Relaxed structures: FeGa4Al

In FeGa4Al, a fraction x of the Al atoms was replaced by In. Every composition used one cell of 12 atoms with 2 of these sites, and the atoms and the lattice relaxed.

FeGa4Al (I4/mcm), spin-polarized, relaxed in r2SCAN (VASP):
{"group": "I4/mcm", "cell": {"a": 6.285, "c": 9.555}, "sites": [["Al", "4c", 0, 0, 0], ["Fe", "4a", 0, 0, 0.25], ["Ga", "16l", 0.1543, 0.3457, 0.3554]]}

FeGa4Al (I4/mcm), spin-polarized, relaxed in PBEsol (GPAW):
{"group": "I4/mcm", "cell": {"a": 6.243, "c": 9.553}, "sites": [["Al", "4c", 0, 0, 0], ["Fe", "4a", 0, 0, 0.25], ["Ga", "16l", 0.1568, 0.3432, 0.356]]}

FeGa4Al (I4/mcm), spin-polarized, relaxed in vdW-DF2 (VASP):
{"group": "I4/mcm", "cell": {"a": 6.622, "c": 9.863}, "sites": [["Al", "4c", 0, 0, 0], ["Fe", "4a", 0, 0, 0.25], ["Ga", "16l", 0.1556, 0.3444, 0.3564]]}

Fe2Ga8AlIn (I4/m), spin-polarized, relaxed in PBEsol (GPAW):
{"group": "I4/m", "cell": {"a": 6.297, "c": 9.866}, "sites": [["Al", "2b", 0, 0, 0.5], ["Fe", "4e", 0, 0, 0.2594], ["Ga", "16i", 0.1479, 0.3425, 0.3514], ["In", "2a", 0, 0, 0]]}

Fe2Ga8AlIn (I4/m), spin-polarized, relaxed in vdW-DF2 (VASP):
{"group": "I4/m", "cell": {"a": 6.763, "c": 10.338}, "sites": [["Al", "2b", 0, 0, 0.5], ["Fe", "4e", 0, 0, 0.2646], ["Ga", "16i", 0.1386, 0.3383, 0.352], ["In", "2a", 0, 0, 0]]}

FeGa4In (I4/mcm), spin-polarized, unstable to distortion according to a learned potential, relaxed in PBEsol (GPAW):
{"group": "I4/mcm", "cell": {"a": 6.307, "c": 10.292}, "sites": [["Fe", "4a", 0, 0, 0.25], ["Ga", "16l", 0.151, 0.349, 0.3459], ["In", "4c", 0, 0, 0]]}

FeGa4In (I4/mcm), spin-polarized, unstable to distortion according to a learned potential, relaxed in vdW-DF2 (VASP):
{"group": "I4/mcm", "cell": {"a": 6.789, "c": 10.969}, "sites": [["Fe", "4a", 0, 0, 0.25], ["Ga", "16l", 0.1506, 0.3494, 0.3437], ["In", "4c", 0, 0, 0]]}
